Relaxed structures: FePb2TaO6

Biaxial strain was applied to FePb2TaO6 in the (111) plane. Positive strain is tensile. The atoms and the rest of the lattice relaxed, so that the only stress is the imposed one.

FePb2TaO6 (Fm-3m), -2% biaxial strain in the (111) plane, spin-polarized, relaxed in PBEsol (VASP):
{"group": "R-3m", "cell": {"a": 5.528, "c": 14.044}, "sites": [["Fe", "3a", 0, 0, 0], ["O", "18h", 0.0001, 0.5, 0.2495], ["Pb", "6c", 0, 0, 0.2515], ["Ta", "3b", 0, 0, 0.5]]}

FePb2TaO6 (Fm-3m), +1% biaxial strain in the (111) plane, spin-polarized, relaxed in PBEsol (VASP):
{"group": "R-3m", "cell": {"a": 5.697, "c": 13.702}, "sites": [["Fe", "3a", 0, 0, 0], ["O", "18h", 0.0028, 0.5014, 0.2497], ["Pb", "6c", 0, 0, 0.2497], ["Ta", "3b", 0, 0, 0.5]]}

FePb2TaO6 (Fm-3m), +2% biaxial strain in the (111) plane, spin-polarized, relaxed in PBEsol (VASP):
{"group": "R-3m", "cell": {"a": 5.754, "c": 13.59}, "sites": [["Fe", "3a", 0, 0, 0], ["O", "18h", 0.0041, 0.502, 0.25], ["Pb", "6c", 0, 0, 0.2498], ["Ta", "3b", 0, 0, 0.5]]}

FePb2TaO6 (Fm-3m), +2% biaxial strain in the (111) plane, other dimensions held, spin-polarized, relaxed in PBEsol (VASP):
{"group": "R-3m", "cell": {"a": 5.754, "c": 13.818}, "sites": [["Fe", "3a", 0, 0, 0], ["O", "18h", 0.0043, 0.5021, 0.2496], ["Pb", "6c", 0, 0, 0.2504], ["Ta", "3b", 0, 0, 0.5]]}
